Orthorhombic AlBiSe from first principles

This crystal was derived from InBiTe (Pnma) by replacing In by Al, then replacing Te by Se.

How was it computed?
The geometry is from r2SCAN (VASP, 450 eV cutoff) under symmetry constraints. Single-point runs followed with G0W0@HSE06 (VASP). Values from PBEsol (VASP) follow a separate relaxation.

Computing times, on virtual CPUs of a shared Intel Xeon server
Method | k-points | One run
r2SCAN (VASP) | 2×7×6 | not given
PBEsol (VASP) | 2×7×6 | not given
mBEEF (VASP) | 2×7×6 | not given
LAK (VASP) | 2×7×6 | not given
HSE06 (VASP) | 1×4×3 | not given
B3PW91 (PySCF) | 1×4×3 | 31 min on 1 CPU
G0W0@HSE06 (VASP) | 1×3×2 | not given
evGW0@PBEsol (VASP) | 1×3×2 | not given
One run is the wall time to compute the 12-atom cell from scratch, at fixed geometry with those k-points, plus any analysis of its bands, orbitals and charges, which differs between methods.

The G0W0@HSE06 gap is rough, as its basis and k-mesh aren't fully converged. Spin-orbit coupling is left out of the properties listed below, though the crystal holds Bi. Optical values are for the mean permittivity over polarisations, from direct transitions, broadened by 0.1 eV or more, and lack excitons, local fields and phonons. They have a k-mesh of their own (4×10×8), which can leave them a few per cent off. For G0W0@HSE06 they come from the transitions of r2SCAN, all moved by the difference between the direct gaps, which can jump by a few tenths of an eV where that gap changes its k-point or its bands. The onset of absorption is not the band gap. In tests on known crystals, it was typically 23% too low in PBEsol and 8% too low in r2SCAN.

Where are the atoms?
The crystal is orthorhombic (Pnma). Its primitive cell in fractional coordinates:
a, b, c = 16.418, 4.008, 5.275 Å; α, β, γ = 90°, 90°, 90°
Al 0.179 0.25 0.8922
Al 0.821 0.75 0.1078
Al 0.321 0.75 0.3922
Al 0.679 0.25 0.6078
Se 0.3103 0.25 0.1137
Se 0.6897 0.75 0.8863
Se 0.1897 0.75 0.6137
Se 0.8103 0.25 0.3863
Bi 0.0378 0.25 0.1746
Bi 0.9622 0.75 0.8254
Bi 0.4622 0.75 0.6746
Bi 0.5378 0.25 0.3254

What does the calculation predict?
Property | Method and value
Band gap (eV) | r2SCAN gives 0.90, G0W0@HSE06 gives 1.34, PBEsol gives 0.61
Formation energy (eV/atom) | r2SCAN gives −0.535, PBEsol gives −0.412
Volume per atom (Å³) | r2SCAN gives 28.92, PBEsol gives 27.17
Onset of strong absorption (10 per μm), in eV | r2SCAN gives 2.30, G0W0@HSE06 gives 2.32, PBEsol gives 1.48

In r2SCAN the gap is indirect; the valence edge is mainly Bi p. The self-consistent evGW0@PBEsol in the program VASP gives a band gap of 1.15 eV.

What is known of its stability?
At 0 K, the machine-learned potential PET-OMat-S finds no imaginary vibration in a supercell of 48 atoms.